Trigonal AgPdSn from first principles

AgPdSn was built from AgAuSn (R-3m) by replacing Au by Pd.

r2SCAN: meta-GGA DFT, gave the structure
PBEsol: plane-wave DFT, relaxed for itself

Computing times, on virtual CPUs of a shared Intel Xeon server
Method | k-points | One run
r2SCAN | 9×9×9 | 2.1 min on 1 CPU
PBEsol | 9×9×9 | 1.8 min on 1 CPU
HSE06 | 7×7×7 | 1.7 min on 6 CPUs
One run is the wall time to compute the 6-atom cell from scratch, at fixed geometry with those k-points, plus any analysis of its bands, orbitals and charges, which differs between methods.

The plasma energy is the unscreened one, from the bands' slopes on the Fermi surface, which was sampled on a fine grid of its own, and not on the k-mesh. It is not the plasmon's energy, which is shifted by transitions between bands. Among metals that have been measured, Drude fits to optical data mostly come within 10% of such values for simple and noble metals. They are up to about 40% lower for transition metals and their compounds, and lower still for strongly correlated ones. The mean over directions is a root mean square, and can be far from the value in any one direction: here the values in the basal plane and along c differ by a factor of up to 1.5. The product ρλ of resistivity and mean free path follows from the Fermi surface alone, which was sampled on a fine grid of its own, and not on the k-mesh. It assumes one mean free path λ for all electrons, and gives neither ρ nor λ by itself. The smaller it is, the less resistivity a thin film's or wire's surfaces add. As a guide to real films it is rough: among metals that have been measured, fits to resistivity against thickness match it for some, and are larger for most, at times tenfold. The mean over directions is a harmonic one, and can be far from the value in any one direction: here the values in the basal plane and along c differ by a factor of up to 1.9.

Property | r2SCAN | PBEsol
Formation energy (eV/atom) | −0.208 | −0.244
Volume per atom (Å³) | 20.36 | 19.67
Drude plasma energy (mean over directions), in eV | 5.91 | 6.00
Resistivity times mean free path, ρλ (mean over directions), in 10⁻¹⁶ Ω m² | 12.7 | 11.8

It has no band gap in r2SCAN. It has none in HSE06 either.

At 0 K, PBEsol finds no imaginary vibration in a supercell of 384 atoms.

The crystal is trigonal (R-3m). Its primitive cell in POSCAR format:
AgPdSn
1.0
2.201 3.8122 0
-2.201 3.8122 0
0 -2.5415 7.2784
Ag Sn Pd
2 2 2
Direct
0 0 0
0.5 0.5 0.5
0.2546 0.2546 0.7639
0.7454 0.7454 0.2361
0.1242 0.1242 0.3726
0.8758 0.8758 0.6274